Relaxed structures from a DFT study of Ta on B's site in BP (F-43m)

They can include metastable forms and reference structures, such as a clean host or a free molecule. Learned potentials proposed many of the starting structures, and made any amorphous part.

A periodic cell (B26P27Ta, charge +1, atomic moments summing to 0.6 μB), relaxed in r2SCAN:
54
Lattice="-6.8043 0 6.8043 0 6.8043 6.8043 -6.8043 6.8043 0" pbc="T T T"
Ta -0.603 0.563 0.548
B -4.493 2.256 2.248
B -6.737 4.435 2.326
B -4.454 6.768 2.323
P -3.377 3.387 3.379
P -5.643 5.651 3.398
P -7.902 7.911 3.415
B -9.063 4.541 4.534
B -4.506 4.52 4.534
B -6.771 6.78 4.537
B -9.059 9.061 4.523
B -4.58 0.011 4.575
B -0.011 4.58 4.572
P -5.649 3.39 5.651
P -7.924 5.663 5.658
P -3.384 5.661 5.652
P -10.189 7.928 5.654
P -5.654 7.93 5.657
P -7.919 10.188 5.652
B -6.773 4.532 6.783
B -11.395 4.596 6.799
B -9.054 6.8 6.798
B -4.521 6.785 6.782
B -11.273 9.112 6.781
B -6.789 9.057 6.799
B -9.1 11.282 6.779
P -7.906 3.41 7.893
P -10.189 5.66 7.915
P -5.654 5.663 7.919
P -7.925 7.932 7.925
P -3.391 7.91 7.889
P -10.198 10.209 7.938
P -5.639 10.183 7.915
P -12.195 8.052 8.082
P -8.036 12.143 8.118
B -9.058 4.515 9.052
B -6.787 6.798 9.053
B -13.575 9.099 9.105
B -9.054 9.064 9.072
B -11.337 11.349 9.081
B -9.085 13.565 9.106
P -7.924 5.659 10.171
P -10.195 7.934 10.205
P -5.639 7.93 10.165
P -12.472 10.248 10.234
P -7.914 10.198 10.205
P -10.239 12.481 10.243
B -6.747 9.105 11.248
B -9.101 6.776 11.268
B -11.339 9.078 11.339
P -8.064 8.11 12.13
P -10.247 10.262 12.457
P -12.604 12.605 12.569
B -9.094 9.113 13.525
